Relaxed structures: ScInGa2O6

In ScInGa2O6, every O atom was replaced by S or Se. Each began in the structure of ScInGa2O6, and the atoms and the lattice relaxed within its symmetry.

ScInGa2O6 (P-3m1), relaxed in r2SCAN (our DFT code):
{"group": "P-3m1", "cell": {"a": 3.305, "c": 11.89}, "sites": [["Ga", "2d", "1/3", "2/3", 0.2456], ["In", "1b", 0, 0, 0.5], ["O", "2c", 0, 0, 0.2444], ["O", "2d", "1/3", "2/3", 0.0822], ["O", "2d", "1/3", "2/3", 0.4106], ["Sc", "1a", 0, 0, 0]]}

ScInGa2O6 (P-3m1), relaxed in PBEsol (CP2K):
{"group": "P-3m1", "cell": {"a": 3.331, "c": 11.898}, "sites": [["Ga", "2d", "1/3", "2/3", 0.2438], ["In", "1b", 0, 0, 0.5], ["O", "2c", 0, 0, 0.2414], ["O", "2d", "1/3", "2/3", 0.08], ["O", "2d", "1/3", "2/3", 0.41], ["Sc", "1a", 0, 0, 0]]}

ScInGa2S6 (P-3m1), unstable to distortion according to a learned potential, relaxed in PBE (VASP):
{"group": "P-3m1", "cell": {"a": 3.986, "c": 15.598}, "sites": [["Ga", "2d", "1/3", "2/3", 0.2529], ["In", "1b", 0, 0, 0.5], ["S", "2c", 0, 0, 0.2323], ["S", "2d", "1/3", "2/3", 0.0831], ["S", "2d", "1/3", "2/3", 0.4121], ["Sc", "1a", 0, 0, 0]]}

ScInGa2S6 (P-3m1), unstable to distortion according to a learned potential, relaxed in PBEsol (CP2K):
{"group": "P-3m1", "cell": {"a": 3.944, "c": 15.435}, "sites": [["Ga", "2d", "1/3", "2/3", 0.2535], ["In", "1b", 0, 0, 0.5], ["S", "2c", 0, 0, 0.2279], ["S", "2d", "1/3", "2/3", 0.0828], ["S", "2d", "1/3", "2/3", 0.4118], ["Sc", "1a", 0, 0, 0]]}

ScInGa2Se6 (P-3m1), relaxed in PBEsol (CP2K):
{"group": "P-3m1", "cell": {"a": 3.934, "c": 18.321}, "sites": [["Ga", "2d", "1/3", "2/3", 0.2802], ["In", "1b", 0, 0, 0.5], ["Sc", "1a", 0, 0, 0], ["Se", "2c", 0, 0, 0.2244], ["Se", "2d", "1/3", "2/3", 0.0805], ["Se", "2d", "1/3", "2/3", 0.4154]]}
